Relaxed structures: ZrTiPt

In ZrTiPt, every Ti atom was replaced by Mn, Hf or Ta. Each began in the structure of ZrTiPt, and the atoms and the lattice relaxed within its symmetry.

ZrTiPt (P4/nmm), relaxed in AM05 (VASP):
{"group": "P4/nmm", "origin": 2, "cell": {"a": 3.219, "c": 10.105}, "sites": [["Pt", "2c", 0.25, 0.25, 0.2764], ["Ti", "2c", 0.25, 0.25, 0.5799], ["Zr", "2c", 0.25, 0.25, 0.8963]]}

ZrTiPt (P4/nmm), relaxed in MS1 (VASP):
{"group": "P4/nmm", "origin": 2, "cell": {"a": 3.221, "c": 10.344}, "sites": [["Pt", "2c", 0.25, 0.25, 0.278], ["Ti", "2c", 0.25, 0.25, 0.5802], ["Zr", "2c", 0.25, 0.25, 0.895]]}

ZrMnPt (P4/nmm), spin-polarized, not the ground state, unstable to distortion according to a learned potential, relaxed in PBEsol (our DFT code):
{"group": "P4/nmm", "origin": 2, "cell": {"a": 3.3, "c": 9.208}, "sites": [["Mn", "2c", 0.25, 0.25, 0.5734], ["Pt", "2c", 0.25, 0.25, 0.2736], ["Zr", "2c", 0.25, 0.25, 0.8922]]}

ZrMnPt (P4/nmm), spin-polarized, not the ground state, unstable to distortion according to a learned potential, relaxed in AM05 (VASP):
{"group": "P4/nmm", "origin": 2, "cell": {"a": 3.293, "c": 9.221}, "sites": [["Mn", "2c", 0.25, 0.25, 0.5733], ["Pt", "2c", 0.25, 0.25, 0.2734], ["Zr", "2c", 0.25, 0.25, 0.8921]]}

ZrMnPt (P4/nmm), spin-polarized, not the ground state, unstable to distortion according to a learned potential, relaxed in MS1 (VASP):
{"group": "P4/nmm", "origin": 2, "cell": {"a": 3.353, "c": 9.395}, "sites": [["Mn", "2c", 0.25, 0.25, 0.5831], ["Pt", "2c", 0.25, 0.25, 0.2755], ["Zr", "2c", 0.25, 0.25, 0.8934]]}

ZrMnPt (P4/nmm), spin-polarized, not the ground state, unstable to distortion according to a learned potential, relaxed in HSE06 (our DFT code):
{"group": "P4/nmm", "origin": 2, "cell": {"a": 3.365, "c": 9.62}, "sites": [["Mn", "2c", 0.25, 0.25, 0.5855], ["Pt", "2c", 0.25, 0.25, 0.2704], ["Zr", "2c", 0.25, 0.25, 0.8967]]}

ZrHfPt (P4/nmm), relaxed in PBEsol (our DFT code):
{"group": "P4/nmm", "origin": 2, "cell": {"a": 3.319, "c": 10.399}, "sites": [["Hf", "2c", 0.25, 0.25, 0.5921], ["Pt", "2c", 0.25, 0.25, 0.2531], ["Zr", "2c", 0.25, 0.25, 0.905]]}

ZrHfPt (P4/nmm), relaxed in AM05 (VASP):
{"group": "P4/nmm", "origin": 2, "cell": {"a": 3.314, "c": 10.377}, "sites": [["Hf", "2c", 0.25, 0.25, 0.592], ["Pt", "2c", 0.25, 0.25, 0.2545], ["Zr", "2c", 0.25, 0.25, 0.9046]]}

ZrHfPt (P4/nmm), relaxed in MS1 (VASP):
{"group": "P4/nmm", "origin": 2, "cell": {"a": 3.315, "c": 10.544}, "sites": [["Hf", "2c", 0.25, 0.25, 0.5914], ["Pt", "2c", 0.25, 0.25, 0.2571], ["Zr", "2c", 0.25, 0.25, 0.9028]]}

ZrHfPt (P4/nmm), relaxed in HSE06 (our DFT code):
{"group": "P4/nmm", "origin": 2, "cell": {"a": 3.322, "c": 10.67}, "sites": [["Hf", "2c", 0.25, 0.25, 0.5925], ["Pt", "2c", 0.25, 0.25, 0.2519], ["Zr", "2c", 0.25, 0.25, 0.9056]]}

ZrTaPt (P4/nmm), relaxed in PBEsol (our DFT code):
{"group": "P4/nmm", "origin": 2, "cell": {"a": 3.18, "c": 11.028}, "sites": [["Pt", "2c", 0.25, 0.25, 0.2861], ["Ta", "2c", 0.25, 0.25, 0.5816], ["Zr", "2c", 0.25, 0.25, 0.8994]]}

ZrTaPt (P4/nmm), relaxed in AM05 (VASP):
{"group": "P4/nmm", "origin": 2, "cell": {"a": 3.174, "c": 11.033}, "sites": [["Pt", "2c", 0.25, 0.25, 0.2865], ["Ta", "2c", 0.25, 0.25, 0.5816], ["Zr", "2c", 0.25, 0.25, 0.8992]]}

ZrTaPt (P4/nmm), relaxed in MS1 (VASP):
{"group": "P4/nmm", "origin": 2, "cell": {"a": 3.2, "c": 10.983}, "sites": [["Pt", "2c", 0.25, 0.25, 0.2884], ["Ta", "2c", 0.25, 0.25, 0.5808], ["Zr", "2c", 0.25, 0.25, 0.8974]]}

ZrTaPt (P4/nmm), relaxed in HSE06 (our DFT code):
{"group": "P4/nmm", "origin": 2, "cell": {"a": 3.189, "c": 11.203}, "sites": [["Pt", "2c", 0.25, 0.25, 0.2884], ["Ta", "2c", 0.25, 0.25, 0.582], ["Zr", "2c", 0.25, 0.25, 0.9006]]}

ZrHfPt (P4/nmm), held on the lattice of ZrTiPt, relaxed in r2SCAN (our DFT code):
{"group": "P4/nmm", "origin": 2, "cell": {"a": 3.233, "c": 10.313}, "sites": [["Hf", "2c", 0.25, 0.25, 0.5912], ["Pt", "2c", 0.25, 0.25, 0.2532], ["Zr", "2c", 0.25, 0.25, 0.9062]]}

ZrHfPt (P4/nmm), held on the lattice of ZrTiPt, relaxed in PBEsol (our DFT code):
{"group": "P4/nmm", "origin": 2, "cell": {"a": 3.221, "c": 10.12}, "sites": [["Hf", "2c", 0.25, 0.25, 0.5913], ["Pt", "2c", 0.25, 0.25, 0.252], ["Zr", "2c", 0.25, 0.25, 0.9069]]}

ZrHfPt (P4/nmm), held on the lattice of ZrTiPt, relaxed in AM05 (VASP):
{"group": "P4/nmm", "origin": 2, "cell": {"a": 3.219, "c": 10.107}, "sites": [["Hf", "2c", 0.25, 0.25, 0.5912], ["Pt", "2c", 0.25, 0.25, 0.2533], ["Zr", "2c", 0.25, 0.25, 0.9064]]}

ZrHfPt (P4/nmm), held on the lattice of ZrTiPt, relaxed in MS1 (VASP):
{"group": "P4/nmm", "origin": 2, "cell": {"a": 3.221, "c": 10.342}, "sites": [["Hf", "2c", 0.25, 0.25, 0.5908], ["Pt", "2c", 0.25, 0.25, 0.2561], ["Zr", "2c", 0.25, 0.25, 0.9042]]}

ZrHfPt (P4/nmm), held on the lattice of ZrTiPt, relaxed in HSE06 (our DFT code):
{"group": "P4/nmm", "origin": 2, "cell": {"a": 3.211, "c": 10.393}, "sites": [["Hf", "2c", 0.25, 0.25, 0.5917], ["Pt", "2c", 0.25, 0.25, 0.2512], ["Zr", "2c", 0.25, 0.25, 0.907]]}
